Relaxed structures: RhCu2Al6

A uniaxial stress strained RhCu2Al6 along [100]. Positive strain is tensile. Indices refer to the conventional cell of the ordered crystal (C2/m). On the tetragonal axes of the simpler crystal in which Cu and Rh aren't told apart, [100] is of the type <112>. The atoms and the rest of the lattice relaxed, so that the only stress is the imposed one.

RhCu2Al6 (C2/m), -2% uniaxial strain along [100], relaxed in PBE (VASP):
{"group": "C2/m", "cell": {"a": 8.015, "b": 6.008, "c": 6.599, "beta": 110.82}, "sites": [["Al", "4e", 0.25, 0.25, 0], ["Al", "8j", 0.0797, 0.2379, 0.3433], ["Cu", "4i", 0.1643, 0.5, 0.6608], ["Rh", "2a", 0, 0, 0]]}

RhCu2Al6 (C2/m), -1% uniaxial strain along [100], relaxed in PBE (VASP):
{"group": "C2/m", "cell": {"a": 8.097, "b": 5.975, "c": 6.597, "beta": 111.05}, "sites": [["Al", "4e", 0.25, 0.25, 0], ["Al", "8j", 0.0797, 0.24, 0.3423], ["Cu", "4i", 0.1655, 0.5, 0.6614], ["Rh", "2a", 0, 0, 0]]}

RhCu2Al6 (C2/m), +1% uniaxial strain along [100], relaxed in PBE (VASP):
{"group": "C2/m", "cell": {"a": 8.26, "b": 5.913, "c": 6.601, "beta": 111.43}, "sites": [["Al", "4e", 0.25, 0.25, 0], ["Al", "8j", 0.0797, 0.2439, 0.3403], ["Cu", "4i", 0.168, 0.5, 0.6627], ["Rh", "2a", 0, 0, 0]]}

RhCu2Al6 (C2/m), +2% uniaxial strain along [100], relaxed in PBE (VASP):
{"group": "C2/m", "cell": {"a": 8.342, "b": 5.884, "c": 6.603, "beta": 111.58}, "sites": [["Al", "4e", 0.25, 0.25, 0], ["Al", "8j", 0.0793, 0.2453, 0.3398], ["Cu", "4i", 0.1697, 0.5, 0.6635], ["Rh", "2a", 0, 0, 0]]}

RhCu2Al6 (C2/m), +2% uniaxial strain along [100], relaxed in r2SCAN (GPAW):
{"group": "C2/m", "cell": {"a": 8.266, "b": 5.888, "c": 6.58, "beta": 112.15}, "sites": [["Al", "4e", 0.25, 0.25, 0], ["Al", "8j", 0.0787, 0.2388, 0.3441], ["Cu", "4i", 0.167, 0.5, 0.6623], ["Rh", "2a", 0, 0, 0]]}

RhCu2Al6 (C2/m), +2% uniaxial strain along [100], other dimensions held, relaxed in PBE (VASP):
{"group": "C2/m", "cell": {"a": 8.342, "b": 5.942, "c": 6.616, "beta": 111.63}, "sites": [["Al", "4e", 0.25, 0.25, 0], ["Al", "8j", 0.0794, 0.2435, 0.3404], ["Cu", "4i", 0.1683, 0.5, 0.6625], ["Rh", "2a", 0, 0, 0]]}
